Magnetic moments of Eu5CuSb3 (P63/mcm)

The starting structure is that of Nd5CuBi3 (P63/mcm), with Nd replaced by Eu, and Bi replaced by Sb.

VASP relaxed the atoms and the lattice in PBE+U, with PBE PAW potentials (Cu, Sb, Eu), a 520 eV cutoff, Gaussian smearing of 0.1 eV, U = 6 eV on Eu f and 3×3×4 k-points along the computed cell's own vectors. The spins are collinear and spin–orbit coupling is left out, so no moment has an orbital part. An atom's moment is the part within a sphere round it, so the atoms' moments needn't add up to the cell's. In a test, a search of spin orders like the one below ended with antiparallel spins for three in four known antiferromagnets, and with parallel ones for seven in eight ferromagnets.

Computing times, on virtual CPUs of a shared Intel Xeon server
Method | k-points | Work | Runs | Total CPU time
PBE+U (VASP) | 3×3×4 | 1 cell of 18 atoms, relaxed | 5 | 72 h
A total includes any relaxation, mostly from another method's geometry, and further runs for band edges, spin states, other properties or references, whose cells and meshes can differ.

The PBE+U formation energy is against the pure elements, each relaxed by the same method, and has no fitted corrections. In a test on known compounds, such values lay typically 0.05 eV per atom from measured enthalpies, and over 0.18 in one case of ten. It doesn't show whether the crystal is stable against other compounds.

Property | Method and value
Net spin moment of the 18-atom cell | PBE+U gives 70.04 μB
Formation energy | PBE+U gives −0.855 eV/atom
Volume | PBE+U gives 32.28 Å³ per atom

In PBE+U the state given has parallel spins, and no gap or one of under 0.1 eV. Its spins started with sizes of 7 μB on Eu. The crystal was first relaxed from a start with parallel spins, and two other patterns of signs were then tried at that geometry. The first state is the one given. The nearest other had antiparallel spins that don't cancel, with a net moment of 56.02 μB for this cell, and lay within 1 meV per atom of Eu of it, above or below. So small a difference leaves the true order open. The relaxation kept the symmetry of the atoms and their starting spins. Any distortions of under 0.02 Å were then averaged out.

The crystal is hexagonal, P63/mcm (No. 193), with a = 9.574 Å, c = 7.320 Å. These and the sites are of the conventional cell, and the computed one has 18 atoms.

Element | Site | Position | Spin moment in PBE+U (μB)
Cu | 2b | 0, 0, 0 | −0.03
Sb | 6g | 0, 0.3884, 1/4 | −0.08
Eu | 4d | 1/3, 2/3, 0 | 6.74
Eu | 6g | 0, 0.7397, 1/4 | 6.73